Relaxed structures: K2Sn2CS

Shear strain was applied to K2Sn2CS between [1-100] and [0001]. The strain is the decrease of the right angle between them, in hundredths of a radian. Indices refer to the conventional cell of the ordered crystal (P3m1). Only the atoms relaxed in the strained cells.

K2Sn2CS (P3m1), +2.25% shear strain between [1-100] and [0001], relaxed in PBE (GPAW):
{"group": "Cm", "cell": {"a": 6.483, "b": 3.743, "c": 12.698, "beta": 91.29}, "sites": [["C", "2a", 0.3297, 0, 0.1924], ["K", "2a", 0.1592, 0.5, 0.0292], ["K", "2a", 0.3344, 0, 0.4763], ["S", "2a", 0.1708, 0.5, 0.6564], ["Sn", "2a", 0.0072, 0, 0.7858], ["Sn", "2a", 0.4988, 0.5, 0.25]]}

K2Sn2CS (P3m1), +4.5% shear strain between [1-100] and [0001], relaxed in PBE (GPAW):
{"group": "Cm", "cell": {"a": 6.485, "b": 3.743, "c": 12.701, "beta": 92.58}, "sites": [["C", "2a", 0.324, 0, 0.1926], ["K", "2a", 0.1486, 0.5, 0.0298], ["K", "2a", 0.3361, 0, 0.4761], ["S", "2a", 0.1773, 0.5, 0.6561], ["Sn", "2a", 0.0185, 0, 0.7854], ["Sn", "2a", 0.4955, 0.5, 0.2502]]}

K2Sn2CS (P3m1), +6.75% shear strain between [1-100] and [0001], relaxed in PBE (GPAW):
{"group": "Cm", "cell": {"a": 6.487, "b": 3.743, "c": 12.705, "beta": 93.87}, "sites": [["C", "2a", 0.3139, 0, 0.1929], ["K", "2a", 0.1311, 0.5, 0.0309], ["K", "2a", 0.3394, 0, 0.4758], ["S", "2a", 0.1894, 0.5, 0.6553], ["Sn", "2a", 0.0382, 0, 0.7847], ["Sn", "2a", 0.488, 0.5, 0.2507]]}
